Relaxed structures: Ga3Al5N8

The amount of C in Ga3Al5N8 was varied, by putting it in place of one N atom (site 6 of 8) in cells of 48 and 16 atoms. In each cell the atoms and the lattice relaxed.

Ga3Al5N8 (P3m1), relaxed in PBEsol (VASP):
{"group": "P3m1", "cell": {"a": 3.138, "c": 20.264}, "sites": [["Al", "1b", "1/3", "2/3", 0.4965], ["Al", "1b", "1/3", "2/3", 0.9994], ["Al", "1c", "2/3", "1/3", 0.1221], ["Al", "1c", "2/3", "1/3", 0.3738], ["Al", "1c", "2/3", "1/3", 0.619], ["Ga", "1b", "1/3", "2/3", 0.2484], ["Ga", "1b", "1/3", "2/3", 0.7453], ["Ga", "1c", "2/3", "1/3", 0.874], ["N", "1b", "1/3", "2/3", 0.0932], ["N", "1b", "1/3", "2/3", 0.3453], ["N", "1b", "1/3", "2/3", 0.5902], ["N", "1b", "1/3", "2/3", 0.8419], ["N", "1c", "2/3", "1/3", 0.2158], ["N", "1c", "2/3", "1/3", 0.4675], ["N", "1c", "2/3", "1/3", 0.7128], ["N", "1c", "2/3", "1/3", 0.9709]]}

C substituting for N (site 6 of 8) in Ga3Al5N8 (P3m1), 4.17% C, spin-polarized, relaxed in PBEsol (VASP):
{"group": "P31m", "cell": {"a": 5.447, "c": 20.336}, "sites": [["Al", "1a", 0, 0, 0.0002], ["Al", "1a", 0, 0, 0.5062], ["Al", "2b", "1/3", "2/3", 0.0004], ["Al", "2b", "1/3", "2/3", 0.504], ["Al", "3c", 0, 0.3333, 0.8782], ["Al", "3c", 0, 0.3344, 0.6275], ["Al", "3c", 0, 0.3413, 0.3792], ["C", "1a", 0, 0, 0.4095], ["Ga", "1a", 0, 0, 0.2552], ["Ga", "1a", 0, 0, 0.7521], ["Ga", "2b", "1/3", "2/3", 0.2526], ["Ga", "2b", "1/3", "2/3", 0.7525], ["Ga", "3c", 0, 0.3321, 0.1252], ["N", "1a", 0, 0, 0.1581], ["N", "1a", 0, 0, 0.6556], ["N", "1a", 0, 0, 0.9069], ["N", "2b", "1/3", "2/3", 0.1566], ["N", "2b", "1/3", "2/3", 0.4099], ["N", "2b", "1/3", "2/3", 0.6562], ["N", "2b", "1/3", "2/3", 0.907], ["N", "3c", 0, 0.333, 0.0287], ["N", "3c", 0, 0.3331, 0.7848], ["N", "3c", 0, 0.3362, 0.5342], ["N", "3c", 0, 0.3369, 0.2853]]}

C substituting for N (site 6 of 8) in Ga3Al5N8 (P3m1), 12.5% C, relaxed in PBEsol (VASP):
16
Lattice="3.1389 0 0 -1.5694 2.7184 0 0 0 20.6893" pbc="T T T"
Al 0 1.812 0.026
N 0 1.812 1.917
Al 1.569 0.906 2.518
N 1.569 0.906 4.407
Ga 0 1.812 5.082
N 0 1.812 7.034
Al 1.569 0.906 7.627
N 1.569 0.906 9.518
Al 0 1.812 10.13
C 0 1.812 12.14
Al 1.569 0.906 12.997
N 1.569 0.906 14.89
Ga 0 1.812 15.559
N 0 1.812 17.506
Ga 1.569 0.906 18.17
N 1.569 0.906 20.122
